Relaxed structures: Ga2AsP

Superlattices of Ga2AsP and Al2AsP were built with (001) interfaces. Each has n planes of Ga and then n of Al, and n was varied. Each stands free: its atoms and lattice relaxed, so the two kinds of layer share one in-plane lattice. The two pure crystals are given unstrained, in the same structure.

AlGaAsP (Pmm2), 2 + 2 superlattice, relaxed in PBE (our DFT code):
{"group": "Pmm2", "cell": {"a": 3.973, "b": 3.974, "c": 11.238}, "sites": [["Al", "1a", 0, 0, 0.0091], ["Al", "1d", 0.5, 0.5, 0.7502], ["As", "1b", 0, 0.5, 0.8797], ["As", "1c", 0.5, 0, 0.6211], ["Ga", "1a", 0, 0, 0.4908], ["Ga", "1d", 0.5, 0.5, 0.2499], ["P", "1b", 0, 0.5, 0.3704], ["P", "1c", 0.5, 0, 0.1288]]}

AlGaAsP (Pmm2), 2 + 2 superlattice, relaxed in r2SCAN (VASP):
{"group": "Pmm2", "cell": {"a": 3.934, "b": 3.936, "c": 11.132}, "sites": [["Al", "1a", 0, 0, 0.0091], ["Al", "1d", 0.5, 0.5, 0.7497], ["As", "1b", 0, 0.5, 0.8794], ["As", "1c", 0.5, 0, 0.6205], ["Ga", "1a", 0, 0, 0.4906], ["Ga", "1d", 0.5, 0.5, 0.2505], ["P", "1b", 0, 0.5, 0.3707], ["P", "1c", 0.5, 0, 0.1294]]}

AlGaAsP (Pmm2), 4 + 4 superlattice, relaxed in PBE (our DFT code):
{"group": "Pmm2", "cell": {"a": 3.975, "b": 3.975, "c": 22.464}, "sites": [["Al", "1a", 0, 0, 0.2454], ["Al", "1a", 0, 0, 0.5043], ["Al", "1d", 0.5, 0.5, 0.1253], ["Al", "1d", 0.5, 0.5, 0.3749], ["As", "1b", 0, 0.5, 0.4396], ["As", "1b", 0, 0.5, 0.94], ["As", "1c", 0.5, 0, 0.3102], ["As", "1c", 0.5, 0, 0.8102], ["Ga", "1a", 0, 0, 0.005], ["Ga", "1a", 0, 0, 0.7452], ["Ga", "1d", 0.5, 0.5, 0.6247], ["Ga", "1d", 0.5, 0.5, 0.8751], ["P", "1b", 0, 0.5, 0.1853], ["P", "1b", 0, 0.5, 0.685], ["P", "1c", 0.5, 0, 0.0655], ["P", "1c", 0.5, 0, 0.5642]]}

Al2AsP (P-4m2), relaxed in PBE (our DFT code):
{"group": "P-4m2", "cell": {"a": 3.972, "c": 11.226}, "sites": [["Al", "1b", 0.5, 0.5, 0], ["Al", "1c", 0.5, 0.5, 0.5], ["Al", "2e", 0, 0, 0.2593], ["As", "2g", 0, 0.5, 0.1296], ["P", "2g", 0, 0.5, 0.6203]]}
